Relaxed structures: Mn2Co4Ga2C

The outermost plane of Co on both faces of a (101) film of Mn2Co4Ga2C was replaced by Fe, Ni or Rh. The film has 18 atoms in its cell. They relaxed, at the in-plane lattice that an earlier step gave it.

A (101) film of Mn2Co4Ga2C, about 8 Å thick (on the ordered crystal's own axes), spin-polarized, relaxed in PBEsol:
18
Lattice="5.0915 0 0 -2.358 4.5126 0 0 0 19.5109" pbc="T T F"
Mn 1.158 2.383 6.366
Ga 4.946 0.088 6.467
Co 2.406 0.002 6.763
Co 3.846 2.379 6.763
C 2.354 1.658 7.617
Co 0.973 0.932 8.692
Co 2.358 3.218 8.692
Mn 3.659 0.868 8.796
Ga -0.16 3.181 8.777
Ga 2.143 1.786 10.734
Mn -1.677 4.1 10.715
Co -0.376 1.749 10.819
Co 1.009 4.035 10.819
C -0.371 3.309 11.894
Co 1.934 0.453 12.748
Co 3.228 2.589 12.748
Ga 4.486 0.367 13.043
Mn 0.824 2.585 13.145

A (101) film of Mn2Co4Ga2C, about 8 Å thick (on the ordered crystal's own axes), spin-polarized, relaxed in r2SCAN (doubtful):
18
Lattice="5.0915 0 0 -2.358 4.5126 0 0 0 19.5109" pbc="T T F"
Mn 1.303 2.295 6.121
Ga 5.056 0.022 6.428
Co -1.163 2.309 6.581
Co 0.148 4.474 6.581
C 2.497 1.571 7.534
Co 1.199 0.83 8.691
Ga -0.012 3.091 8.695
Co 2.553 3.066 8.691
Mn 3.823 0.768 8.772
Mn -1.841 4.199 10.739
Co -0.571 1.902 10.82
Ga 1.994 1.876 10.816
Co 0.783 4.138 10.82
C -0.515 3.396 11.977
Co 1.834 0.494 12.93
Co 3.145 2.658 12.93
Ga 4.376 0.433 13.083
Mn 0.679 2.673 13.39

A (101) film of Mn2Co4Ga2C, about 8 Å thick (on the ordered crystal's own axes), with Fe for the outermost Co, spin-polarized, relaxed in PBEsol:
18
Lattice="5.0915 0 0 -2.358 4.5126 0 0 0 19.7803" pbc="T T F"
Ga 4.872 0.133 6.529
Mn 1.078 2.431 6.59
Fe 2.314 0.057 6.803
Fe 3.754 2.436 6.803
C 2.342 1.665 7.773
Co 0.974 0.932 8.829
Co 2.359 3.218 8.829
Mn 3.669 0.862 8.928
Ga -0.173 3.189 8.898
Ga 2.155 1.779 10.882
Mn -1.687 4.106 10.852
Co -0.377 1.75 10.951
Co 1.008 4.036 10.951
C -0.36 3.302 12.008
Fe 2.027 0.398 12.977
Fe 3.319 2.532 12.977
Mn 0.904 2.536 13.19
Ga 4.559 0.322 13.252

A (101) film of Mn2Co4Ga2C, about 8 Å thick (on the ordered crystal's own axes), with Fe for the outermost Co, spin-polarized, relaxed in r2SCAN (doubtful):
18
Lattice="5.0915 0 0 -2.358 4.5126 0 0 0 19.7803" pbc="T T F"
Mn 1.324 2.282 6.147
Ga 5.033 0.036 6.381
Fe -1.168 2.335 6.691
Fe 0.123 4.466 6.691
C 2.481 1.581 7.664
Co 1.197 0.837 8.815
Ga -0.005 3.088 8.837
Co 2.546 3.064 8.815
Mn 3.822 0.769 8.924
Ga 1.988 1.88 10.943
Mn -1.84 4.199 10.856
Co -0.563 1.903 10.965
Co 0.786 4.13 10.965
C -0.499 3.386 12.116
Fe 1.859 0.501 13.09
Fe 3.15 2.633 13.09
Ga 4.399 0.419 13.399
Mn 0.658 2.686 13.633

A (101) film of Mn2Co4Ga2C, about 8 Å thick (on the ordered crystal's own axes), with Ni for the outermost Co, spin-polarized, relaxed in PBEsol:
18
Lattice="5.0915 0 0 -2.358 4.5126 0 0 0 19.7803" pbc="T T F"
Mn 1.191 2.363 6.454
Ga 4.98 0.067 6.645
Ni -1.224 2.361 6.872
Ni 0.074 4.504 6.872
C 2.373 1.647 7.765
Co 0.97 0.962 8.826
Co 2.331 3.207 8.826
Ga -0.181 3.194 8.909
Mn 3.657 0.869 8.954
Mn -1.675 4.099 10.827
Ga 2.163 1.774 10.872
Co -0.348 1.761 10.955
Co 1.012 4.006 10.955
C -0.391 3.321 12.015
Ni 1.909 0.464 12.908
Ni 3.207 2.606 12.908
Ga 4.452 0.388 13.136
Mn 0.792 2.605 13.326

A (101) film of Mn2Co4Ga2C, about 8 Å thick (on the ordered crystal's own axes), with Ni for the outermost Co, spin-polarized, relaxed in r2SCAN (doubtful):
18
Lattice="5.0915 0 0 -2.358 4.5126 0 0 0 19.7803" pbc="T T F"
Mn 1.433 2.216 6.203
Ga -2.249 4.447 6.559
Ni -0.987 2.225 6.822
Ni 0.305 4.357 6.822
C 2.549 1.54 7.628
Co 1.15 0.871 8.76
Co 2.494 3.09 8.76
Ga -0.042 3.11 8.905
Mn 3.788 0.79 8.964
Mn -1.806 4.178 10.816
Ga 2.024 1.858 10.875
Co -0.512 1.877 11.02
Co 0.833 4.097 11.02
C -0.567 3.428 12.152
Ni 1.678 0.61 12.958
Ni 2.97 2.743 12.958
Ga 4.231 0.521 13.221
Mn 0.55 2.751 13.577

A (101) film of Mn2Co4Ga2C, about 8 Å thick (on the ordered crystal's own axes), with Rh for the outermost Co, spin-polarized, relaxed in PBEsol:
18
Lattice="5.0915 0 0 -2.358 4.5126 0 0 0 19.7803" pbc="T T F"
Mn 1.524 2.161 6.208
Ga -2.215 4.426 6.426
Rh -0.949 2.175 6.841
Rh 0.367 4.346 6.841
C 2.439 1.607 7.765
Co 0.969 0.949 8.754
Co 2.341 3.214 8.754
Mn 3.675 0.858 9.02
Ga -0.146 3.173 8.995
Ga 2.128 1.795 10.786
Mn -1.693 4.109 10.761
Co -0.359 1.753 11.026
Co 1.013 4.019 11.026
C -0.456 3.361 12.015
Rh 1.616 0.622 12.939
Rh 2.931 2.793 12.939
Ga 4.198 0.541 13.354
Mn 0.458 2.807 13.572

A (101) film of Mn2Co4Ga2C, about 8 Å thick (on the ordered crystal's own axes), with Rh for the outermost Co, spin-polarized, relaxed in r2SCAN (doubtful):
18
Lattice="5.0915 0 0 -2.358 4.5126 0 0 0 19.7803" pbc="T T F"
Mn 1.681 2.066 5.934
Ga -2.121 4.369 6.334
Rh -0.833 2.115 6.732
Rh 0.473 4.272 6.732
C 2.54 1.546 7.59
Co 1.164 0.84 8.725
Co 2.528 3.092 8.725
Ga -0.017 3.094 8.943
Mn 3.79 0.788 8.977
Ga 1.999 1.873 10.838
Mn -1.808 4.179 10.804
Co -0.545 1.876 11.055
Co 0.819 4.127 11.055
C -0.557 3.422 12.19
Rh 1.509 0.696 13.049
Rh 2.815 2.853 13.049
Ga 4.103 0.599 13.447
Mn 0.301 2.902 13.846
